Computed properties of Zr3Zn2O (P4132)

The starting structure is a calculated one from the Alexandria database (agm005894174).

The geometry is from r2SCAN (our DFT code, 500 eV cutoff) under symmetry constraints. Single-point runs followed with the hybrid HSE06 (our DFT code). Values from PBEsol (our DFT code) and the machine-learned potential MACE-MPA-0 follow a separate relaxation.

Computing times, on virtual CPUs of a shared AMD EPYC server
Method | k-points | One run
r2SCAN (our DFT code) | 4×4×4 | 86 s on 1 CPU
r2SCAN (VASP) | 4×4×4 | not given
PBEsol (our DFT code) | 4×4×4 | 65 s on 1 CPU
r2SCAN (our DFT code, second run) | 4×4×4 | 47 s on 1 CPU
HSE06 (our DFT code) | 4×4×4 | 2.5 min on 8 CPUs
MACE-MPA-0 | n/a | under 1 s on 1 CPU
One run is the wall time to compute the 24-atom cell from scratch, at fixed geometry with those k-points, plus any analysis of its bands, orbitals and charges, which differs between methods.

HSE06 tends to make a metal's bands too wide and its moments too large, so a GGA is often nearer to measurement. The density of states is a broadened average over interpolated bands, and can be 20% or more from the value at the Fermi level itself.

Property | r2SCAN | HSE06 | PBEsol | MACE-MPA-0
Formation energy (eV/atom) | −1.134 | n/a | −1.118 | −1.030
Volume per atom (Å³) | 16.13 | n/a | 15.68 | 16.57
Bulk modulus (GPa) | n/a | n/a | 141 | 126
Density of states within 0.4 eV of E_F (states/eV per atom) | 0.74 | 0.64 | 0.73 | n/a
Shear modulus (GPa) | n/a | n/a | 76 | 61
Debye temperature from elasticity (K) | n/a | n/a | 423 | 383
Highest phonon at Γ (cm⁻¹) | n/a | n/a | 492 | 403

It has no band gap in r2SCAN, and the states at the Fermi level are mainly Zr d. It has none in HSE06 either.

At 0 K, PBEsol finds no imaginary vibration at the zone centre.

data_Zr3Zn2O
_symmetry_space_group_name_H-M 'P4132'
_symmetry_Int_Tables_number 213
_cell_length_a 7.289
_cell_length_b 7.289
_cell_length_c 7.289
_cell_angle_alpha 90
_cell_angle_beta 90
_cell_angle_gamma 90
loop_
_atom_site_label
_atom_site_fract_x
_atom_site_fract_y
_atom_site_fract_z
O1 0.375 0.375 0.375
Zn1 0.0718 0.0718 0.0718
Zr1 0.125 0.2074 0.4574